Relaxed structures: CsKF2

Films of CsKF2 with (110) faces were cut to different thicknesses. Each has the bulk's composition, and bare surfaces. Indices refer to the conventional cell of the ordered crystal (P4/mmm). On the cubic axes of the simpler crystal in which K and Cs aren't told apart, (110) is of the type {100}. The in-plane lattice was held at the bulk's, and all atoms relaxed.

The (110) surface of CsKF2 (P4/mmm), 5.7 Å film, relaxed in r2SCAN (VASP):
8
Lattice="5.733 0 0 0 5.7521 0 0 0 15.8574" pbc="T T F"
Cs 2.867 0 6.285
F 2.867 2.876 6.619
F 0 0 6.664
K 0 2.876 6.677
K 0 0 9.181
F 2.867 0 9.238
F 0 2.876 9.193
Cs 2.867 2.876 9.572

The (110) surface of CsKF2 (P4/mmm), 5.7 Å film, relaxed in PBEsol (Quantum ESPRESSO):
8
Lattice="5.6761 0 0 0 5.6987 0 0 0 15.8574" pbc="T T F"
Cs 2.838 0 6.314
F 2.838 2.849 6.65
F 0 0 6.666
K 0 2.849 6.697
K 0 0 9.161
F 2.838 0 9.208
F 0 2.849 9.192
Cs 2.838 2.849 9.544

The (110) surface of CsKF2 (P4/mmm), 8.6 Å film, relaxed in r2SCAN (VASP):
12
Lattice="5.733 0 0 0 5.7521 0 0 0 18.7149" pbc="T T F"
Cs 2.867 0 6.306
F 2.867 2.876 6.42
K 0 2.876 6.734
F 0 0 6.776
K 0 0 9.357
F 2.867 0 9.357
F 0 2.876 9.357
Cs 2.867 2.876 9.357
F 0 0 11.939
K 0 2.876 11.981
F 2.867 2.876 12.294
Cs 2.867 0 12.409

The (110) surface of CsKF2 (P4/mmm), 8.6 Å film, relaxed in PBEsol (Quantum ESPRESSO):
12
Lattice="5.6761 0 0 0 5.6987 0 0 0 18.7149" pbc="T T F"
Cs 2.838 0 6.353
F 2.838 2.849 6.463
K 0 2.849 6.746
F 0 0 6.785
K 0 0 9.357
F 2.838 0 9.357
F 0 2.849 9.357
Cs 2.838 2.849 9.357
F 0 0 11.93
K 0 2.849 11.969
F 2.838 2.849 12.252
Cs 2.838 0 12.362

The (110) surface of CsKF2 (P4/mmm), 11.4 Å film, relaxed in r2SCAN (VASP):
16
Lattice="5.733 0 0 0 5.7521 0 0 0 21.5723" pbc="T T F"
Cs 2.867 0 6.255
F 2.867 2.876 6.463
F 0 0 6.834
K 0 2.876 6.805
F 2.867 0 9.213
K 0 0 9.403
F 0 2.876 9.438
Cs 2.867 2.876 9.383
F 0 0 12.135
Cs 2.867 0 12.19
K 0 2.876 12.169
F 2.867 2.876 12.359
F 0 2.876 14.739
K 0 0 14.767
F 2.867 0 15.11
Cs 2.867 2.876 15.317

The (110) surface of CsKF2 (P4/mmm), 11.4 Å film, relaxed in PBEsol (Quantum ESPRESSO):
16
Lattice="5.6761 0 0 0 5.6987 0 0 0 21.5723" pbc="T T F"
Cs 2.838 0 6.32
F 2.838 2.849 6.521
F 0 0 6.846
K 0 2.849 6.823
F 2.838 0 9.231
K 0 0 9.403
F 0 2.849 9.437
Cs 2.838 2.849 9.399
F 0 0 12.136
Cs 2.838 0 12.174
K 0 2.849 12.17
F 2.838 2.849 12.342
K 0 0 14.75
F 0 2.849 14.726
F 2.838 0 15.052
Cs 2.838 2.849 15.252
